Computed properties of InNiSb (F-43m)

The starting structure is a calculated one from the Open Quantum Materials Database.

How was it computed?
We optimised the atoms and lattice with plane-wave r2SCAN in our DFT code, keeping the symmetry. For comparison we relaxed it with PBEsol (our DFT code).

Computing times, on virtual CPUs of a shared AMD EPYC server
Method | k-points | One run
r2SCAN (our DFT code) | 10×10×10 | 21 s on 1 CPU
PBEsol (our DFT code) | 10×10×10 | 18 s on 1 CPU
r2SCAN+rVV10 (our DFT code) | 10×10×10 | 11 s on 1 CPU
HSE06 (our DFT code) | 8×8×8 | 53 s on 2 CPUs
RPA@r2SCAN (VASP) | n/a | not given
PBEsol+DMFT (w2dynamics) | 16×16×16 | not given
One run is the wall time to compute the 3-atom cell from scratch, at fixed geometry with those k-points, plus any analysis of its bands, orbitals and charges, which differs between methods. The RPA's time for a cell covers about twenty starts of its program, on the primitive cell and several k-meshes, which count as one run. DMFT's k-points and times are for primitive cells, which can have fewer atoms, and one run covers its bands and all the iterations of its loop.

The properties listed below are for a state with no moment on Ni. The plasma energy is the unscreened one, from the bands' slopes on the Fermi surface, which was sampled on a fine grid of its own, and not on the k-mesh. It is not the plasmon's energy, which is shifted by transitions between bands. Among metals that have been measured, Drude fits to optical data mostly come within 10% of such values for simple and noble metals. They are up to about 40% lower for transition metals and their compounds, and lower still for strongly correlated ones. The resistivity is only the part that phonons cause in a perfect, ordered crystal, by the Boltzmann equation with harmonic phonons and no thermal expansion. ABINIT's is scaled to our DFT code's PBEsol plasma energy. In tests, half of 74 compounds measured 1.1 to 2 times r2SCAN's value, or 1.2 to 2.1 times PBEsol's, in part from their defects. A quarter measured more, carbides often several times as much, and a few about a third less than was computed.

What does the calculation predict?
Property | Method and value
Formation energy (eV/atom) | r2SCAN gives −0.182, PBEsol gives −0.180
Volume per atom (Å³) | r2SCAN gives 20.03, PBEsol gives 19.72
Resistivity from phonons at 300 K (mean over directions), in μΩ cm | r2SCAN gives 11.68, PBEsol gives 11.14
Drude plasma energy (mean over directions), in eV | r2SCAN gives 5.08, PBEsol gives 5.28

It has no band gap in r2SCAN, and the states at the Fermi level are mainly Ni d and Sb p. It has none in HSE06 either. Dynamical mean-field theory (PBEsol+DMFT in w2dynamics; U = 8.5 eV and J = 0.93 eV on Ni d; a static U of 2 eV on Sb p) describes the paramagnet at 600 K. Such results depend on U and J, and some true Mott insulators stay metals. The paramagnet is a Fermi liquid. It has a mass enhancement of 1.2 and no large unscreened d moment.

What is known of its stability?
At 0 K, r2SCAN finds no imaginary vibration in a supercell of 192 atoms. The RPA's numerical error is about 5 meV per atom in a crystal with a clear gap and 15 in one without, or at times three times that, so it doesn't resolve smaller differences. Its formation energies count from magnetic elements whose own energies can be 0.1 to 0.2 eV per atom off. In RPA@r2SCAN (VASP), at the r2SCAN geometry, this crystal's formation energy from the elements is −0.196 eV/atom.

Where are the atoms?
{"space_group": "F-43m (No. 216)", "abc_angstrom": [6.218, 6.218, 6.218], "angles": [90, 90, 90], "sites": [["Ni", "4a", 0, 0, 0], ["In", "4c", 0.25, 0.25, 0.25], ["Sb", "4d", 0.25, 0.25, 0.75]]}